Monoclinic Ge2Sn7C3 from first principles

This crystal was modelled from Ge2Si7C3 (Cm; itself made from Si by substitution) by replacing Si by Sn.

The geometry is from r2SCAN (VASP, 520 eV cutoff) under symmetry constraints. Values from PBEsol (GPAW) follow a separate relaxation.

Computing times, on virtual CPUs of a shared Intel Xeon server
Method | k-points | One run
r2SCAN (VASP) | 9×9×4 | not given
r2SCAN (GPAW) | 9×9×4 | 25 min on 8 CPUs
PBEsol (GPAW) | 9×9×4 | 6.8 min on 8 CPUs
r2SCAN+rVV10 (VASP) | 9×9×4 | not given
One run is the wall time to compute the 12-atom cell from scratch, at fixed geometry with those k-points, plus any analysis of its bands, orbitals and charges, which differs between methods.

An atom moved by 1.2 Å as the cell relaxed, so its bonds may not be those that it was built with. The cell's proportions changed by 48% as it relaxed. A machine-learned potential finds that this structure, once disturbed, distorts and gains at least 12 meV per atom. The formation energy's elemental references include diamond-cubic C. The density of states is a broadened average over interpolated bands, and can be 20% or more from the value at the Fermi level itself.

{"space_group": "Cm (No. 8)", "abc_angstrom": [19.961, 3.414, 8.729], "angles": [90, 115.91, 90], "sites": [["C", "2a", 0.1723, 0, 0.2135], ["C", "2a", 0.7178, 0, 0.9057], ["C", "2a", 0.7766, 0, 0.5641], ["Sn", "2a", 0.2413, 0, 0.0773], ["Sn", "2a", 0.8175, 0, 0.8488], ["Sn", "2a", 0.4061, 0, 0.2641], ["Sn", "2a", 0.8773, 0, 0.5226], ["Sn", "2a", 0.5966, 0, 0.1666], ["Sn", "2a", 0.4825, 0, 0.8151], ["Sn", "2a", 0.6043, 0, 0.7104], ["Ge", "2a", 0.0887, 0, 0.4431], ["Ge", "2a", 0.219, 0, 0.4686]]}

Property | Method and value
Formation energy (eV/atom) | r2SCAN gives 0.603, PBEsol gives 0.543
Volume per atom (Å³) | r2SCAN gives 22.29, PBEsol gives 21.09
Density of states within 0.4 eV of E_F (states/eV per atom) | r2SCAN gives 0.27, PBEsol gives 0.34

It has no band gap in r2SCAN.

At 0 K, the machine-learned potential PET-MAD-S 1.6 finds a vibration that is very soft or unstable. In r2SCAN it is unstable against its elements.